Relaxed structures: GeSiN2O

Biaxial strain was applied to GeSiN2O in the (001) plane. Positive strain is tensile. Indices refer to the conventional cell of the ordered crystal (Cm). The atoms and the rest of the lattice relaxed, so that the only stress is the imposed one.

GeSiN2O (Cm), relaxed in LDA (Quantum ESPRESSO):
{"group": "Cm", "cell": {"a": 5.6, "b": 9.042, "c": 4.96, "beta": 90.5}, "sites": [["Ge", "4b", 0.149, 0.1778, 0.2754], ["N", "4b", 0.1116, 0.2263, 0.6294], ["N", "4b", 0.3614, 0.2988, 0.1103], ["O", "2a", 0.2631, 0, 0.221], ["O", "2a", 0.3065, 0.5, 0.6938], ["Si", "4b", 0.3432, 0.3266, 0.7703]]}

GeSiN2O (Cm), -1.5% biaxial strain in the (001) plane, relaxed in LDA (Quantum ESPRESSO):
{"group": "Cm", "cell": {"a": 5.515, "b": 8.905, "c": 4.976, "beta": 90.48}, "sites": [["Ge", "4b", 0.3482, 0.3231, 0.7239], ["N", "4b", 0.1398, 0.1964, 0.8887], ["N", "4b", 0.386, 0.2797, 0.3691], ["O", "2a", 0.2117, 0, 0.3114], ["O", "2a", 0.2219, 0.5, 0.7827], ["Si", "4b", 0.1592, 0.1728, 0.2285]]}

GeSiN2O (Cm), +1.5% biaxial strain in the (001) plane, relaxed in LDA (Quantum ESPRESSO):
{"group": "Cm", "cell": {"a": 5.683, "b": 9.176, "c": 4.938, "beta": 90.5}, "sites": [["Ge", "4b", 0.3526, 0.3217, 0.7258], ["N", "4b", 0.1372, 0.2051, 0.8902], ["N", "4b", 0.3892, 0.2702, 0.3712], ["O", "2a", 0.1817, 0, 0.3005], ["O", "2a", 0.2502, 0.5, 0.7779], ["Si", "4b", 0.155, 0.1736, 0.2309]]}

GeSiN2O (Cm), +3% biaxial strain in the (001) plane, relaxed in LDA (Quantum ESPRESSO):
{"group": "Cm", "cell": {"a": 5.767, "b": 9.312, "c": 4.912, "beta": 90.49}, "sites": [["Ge", "4b", 0.3535, 0.3215, 0.7271], ["N", "4b", 0.1356, 0.2085, 0.8903], ["N", "4b", 0.3891, 0.2684, 0.371], ["O", "2a", 0.1744, 0, 0.2955], ["O", "2a", 0.2622, 0.5, 0.7784], ["Si", "4b", 0.1535, 0.1736, 0.2319]]}

GeSiN2O (Cm), +3% biaxial strain in the (001) plane, other dimensions held, relaxed in LDA (Quantum ESPRESSO):
{"group": "Cm", "cell": {"a": 5.767, "b": 9.312, "c": 4.96, "beta": 90.51}, "sites": [["Ge", "4b", 0.1457, 0.1791, 0.2731], ["N", "4b", 0.1109, 0.2323, 0.6272], ["N", "4b", 0.365, 0.29, 0.1073], ["O", "2a", 0.2349, 0, 0.2251], ["O", "2a", 0.3272, 0.5, 0.7085], ["Si", "4b", 0.3473, 0.3259, 0.7683]]}
